Relaxed structures: Pb2SnZrO6

In Pb2SnZrO6, every Pb atom was replaced by Ca, Ge or Sr. Each began in the structure of Pb2SnZrO6, and the atoms and the lattice relaxed within its symmetry.

Ca2SnZrO6 (Fm-3m), unstable to distortion according to a learned potential, relaxed in r2SCAN (our DFT code):
{"group": "Fm-3m", "cell": {"a": 8.125}, "sites": [["Ca", "8c", 0.25, 0.25, 0.25], ["O", "24e", 0, 0, 0.252], ["Sn", "4b", 0, 0, 0.5], ["Zr", "4a", 0, 0, 0]]}

Ca2SnZrO6 (Fm-3m), unstable to distortion according to a learned potential, relaxed in PBE (Quantum ESPRESSO):
{"group": "Fm-3m", "cell": {"a": 8.195}, "sites": [["Ca", "8c", 0.25, 0.25, 0.25], ["O", "24e", 0, 0, 0.2513], ["Sn", "4b", 0, 0, 0.5], ["Zr", "4a", 0, 0, 0]]}

Ge2SnZrO6 (Fm-3m), unstable to distortion according to a learned potential, relaxed in r2SCAN (our DFT code):
{"group": "Fm-3m", "cell": {"a": 8.115}, "sites": [["Ge", "8c", 0.25, 0.25, 0.25], ["O", "24e", 0, 0, 0.2524], ["Sn", "4b", 0, 0, 0.5], ["Zr", "4a", 0, 0, 0]]}

Ge2SnZrO6 (Fm-3m), unstable to distortion according to a learned potential, relaxed in PBE (Quantum ESPRESSO):
{"group": "Fm-3m", "cell": {"a": 8.18}, "sites": [["Ge", "8c", 0.25, 0.25, 0.25], ["O", "24e", 0, 0, 0.2516], ["Sn", "4b", 0, 0, 0.5], ["Zr", "4a", 0, 0, 0]]}

Ca2SnZrO6 (Fm-3m), held on the lattice of Pb2SnZrO6, relaxed in r2SCAN (our DFT code):
{"group": "Fm-3m", "cell": {"a": 8.232}, "sites": [["Ca", "8c", 0.25, 0.25, 0.25], ["O", "24e", 0, 0, 0.2519], ["Sn", "4b", 0, 0, 0.5], ["Zr", "4a", 0, 0, 0]]}

Ca2SnZrO6 (Fm-3m), held on the lattice of Pb2SnZrO6, relaxed in PBE (Quantum ESPRESSO):
{"group": "Fm-3m", "cell": {"a": 8.304}, "sites": [["Ca", "8c", 0.25, 0.25, 0.25], ["O", "24e", 0, 0, 0.2511], ["Sn", "4b", 0, 0, 0.5], ["Zr", "4a", 0, 0, 0]]}
